Relaxed structures: CdZnTe2

Films of CdZnTe2 with (11-20) faces were cut to different thicknesses. Each has the bulk's composition, and bare surfaces. The in-plane lattice was held at the bulk's, and all atoms relaxed.

The (11-20) surface of CdZnTe2 (P3m1), 11.0 Å film, relaxed in r2SCAN:
20
Lattice="7.3935 0 0 0 7.7255 0 0 0 21.8397" pbc="T T F"
Te 1.091 6.282 6.131
Te 4.517 1.355 6.462
Cd 7.177 0.83 6.943
Zn 3.412 6.835 7.1
Cd 0.065 5.245 8.539
Te 1.104 2.61 8.632
Zn 3.782 2.545 8.69
Te 4.595 5.149 8.737
Te 4.598 1.305 10.92
Cd 0.058 1.35 10.92
Te 1.089 6.437 10.92
Zn 3.765 6.459 10.92
Te 4.595 5.149 13.103
Zn 3.782 2.545 13.15
Te 1.104 2.61 13.208
Cd 0.065 5.245 13.301
Zn 3.412 6.835 14.74
Cd 7.177 0.83 14.896
Te 4.517 1.355 15.378
Te 1.091 6.282 15.708

The (11-20) surface of CdZnTe2 (P3m1), 11.0 Å film, relaxed in PBEsol:
20
Lattice="7.3193 0 0 0 7.6554 0 0 0 21.8397" pbc="T T F"
Te 1.07 6.218 6.168
Te 4.472 1.348 6.493
Cd 7.106 0.818 6.997
Zn 3.375 6.772 7.14
Cd 0.06 5.207 8.564
Zn 3.748 2.517 8.713
Te 1.094 2.597 8.656
Te 4.551 5.094 8.761
Cd 0.062 1.339 10.92
Te 4.558 1.29 10.92
Te 1.079 6.38 10.92
Zn 3.733 6.402 10.92
Zn 3.748 2.517 13.126
Te 4.551 5.094 13.079
Te 1.094 2.597 13.184
Cd 0.06 5.207 13.275
Zn 3.375 6.772 14.7
Cd 7.106 0.818 14.843
Te 4.472 1.348 15.346
Te 1.07 6.218 15.672

The (11-20) surface of CdZnTe2 (P3m1), 13.3 Å film, relaxed in r2SCAN:
24
Lattice="7.3935 0 0 0 7.7255 0 0 0 24.0497" pbc="T T F"
Te 1.093 6.295 6.067
Te 4.518 1.343 6.485
Cd 7.184 0.821 6.962
Zn 3.399 6.82 7.095
Cd 0.044 5.22 8.44
Zn 3.768 2.546 8.7
Te 1.089 2.602 8.667
Te 4.585 5.145 8.742
Te 1.084 6.454 10.796
Te 4.578 1.304 10.939
Zn 3.747 6.462 10.935
Cd 0.03 1.343 10.973
Zn 3.747 2.599 13.115
Cd 0.03 5.206 13.077
Te 4.578 5.167 13.111
Te 1.084 2.591 13.253
Te 4.585 1.282 15.308
Zn 3.768 6.408 15.35
Te 1.089 6.464 15.382
Cd 0.044 1.357 15.609
Zn 3.399 2.957 16.955
Cd 7.184 4.684 17.088
Te 4.518 5.206 17.564
Te 1.093 2.433 17.982

The (11-20) surface of CdZnTe2 (P3m1), 13.3 Å film, relaxed in PBEsol:
24
Lattice="7.3193 0 0 0 7.6554 0 0 0 24.0497" pbc="T T F"
Te 1.073 6.234 6.11
Te 4.473 1.335 6.528
Cd 7.113 0.809 7.027
Zn 3.362 6.756 7.144
Cd 0.04 5.182 8.471
Zn 3.734 2.519 8.734
Te 1.078 2.588 8.705
Te 4.542 5.091 8.776
Te 1.072 6.395 10.804
Te 4.536 1.29 10.949
Zn 3.714 6.404 10.943
Cd 0.032 1.33 10.983
Zn 3.714 2.577 13.106
Te 4.536 5.118 13.1
Cd 0.032 5.158 13.067
Te 1.072 2.567 13.245
Te 4.542 1.263 15.273
Zn 3.734 6.347 15.316
Te 1.078 6.415 15.345
Cd 0.04 1.354 15.578
Zn 3.362 2.928 16.905
Cd 7.113 4.636 17.023
Te 4.473 5.163 17.521
Te 1.073 2.406 17.94
